Computed properties of MoNbSi2 (R-3m)

This crystal was derived from TaNbAs2 (R-3m; itself made from NbN by substitution) by replacing As by Si, then replacing Ta by Mo.

How was it computed?
VASP relaxed the cell in r2SCAN, with PBE PAW potentials (Si, Nb_sv, Mo_sv), a 500 eV cutoff, Gaussian smearing of 0.1 eV. A copy was also relaxed with PBEsol (VASP) and the machine-learned potential PET-OMat-S.

Computing times, on virtual CPUs of a shared AMD EPYC server
Method | k-points | One run
r2SCAN (VASP) | 12×12×12 | not given
r2SCAN (GPAW) | 12×12×12 | 3 min on 8 CPUs
PBEsol (VASP) | 12×12×12 | not given
revTPSS (VASP) | 12×12×12 | not given
PET-OMat-S | n/a | under 1 s on 1 CPU
One run is the wall time to compute the 4-atom cell from scratch, at fixed geometry with those k-points, plus any analysis of its bands, orbitals and charges, which differs between methods.

A machine-learned potential finds that this structure, once disturbed, distorts and gains at least 408 meV per atom. The Fermi velocity is from interpolated bands, which at times puts it 10 to 20% too low. The density of states is a broadened average over interpolated bands, and can be 20% or more from the value at the Fermi level itself.

What does the calculation predict?
Property | Method and value
Formation energy (eV/atom) | r2SCAN gives 0.026, PBEsol gives −0.033, PET-OMat-S gives 0.003
Volume per atom (Å³) | r2SCAN gives 16.20, PBEsol gives 15.87, PET-OMat-S gives 16.36
Bulk modulus (GPa) | PET-OMat-S gives 141
Density of states at E_F (states/eV per atom) | r2SCAN gives 0.82, PBEsol gives 0.88
Mean Fermi velocity (10⁵ m/s) | r2SCAN gives 4.1, PBEsol gives 4.0

It has no band gap in r2SCAN, and the states at the Fermi level are mainly Mo d and Nb d.

What is known of its stability?
At 0 K, PET-OMat-S finds it unstable, with imaginary vibration in a supercell of 32 atoms (down to 96i cm⁻¹). In r2SCAN it is unstable against its elements.

Where are the atoms?
The crystal is trigonal (R-3m). Its primitive cell in JSON:
{"lattice_angstrom": [[1.807, 3.1298, 0.0], [-1.807, 3.1298, 0.0], [0.0, -2.0865, 5.7286]], "species": ["Si", "Si", "Nb", "Mo"], "fractional": [[0.2463, 0.2463, 0.739], [0.7537, 0.7537, 0.261], [0.0, 0.0, 0.0], [0.5, 0.5, 0.5]]}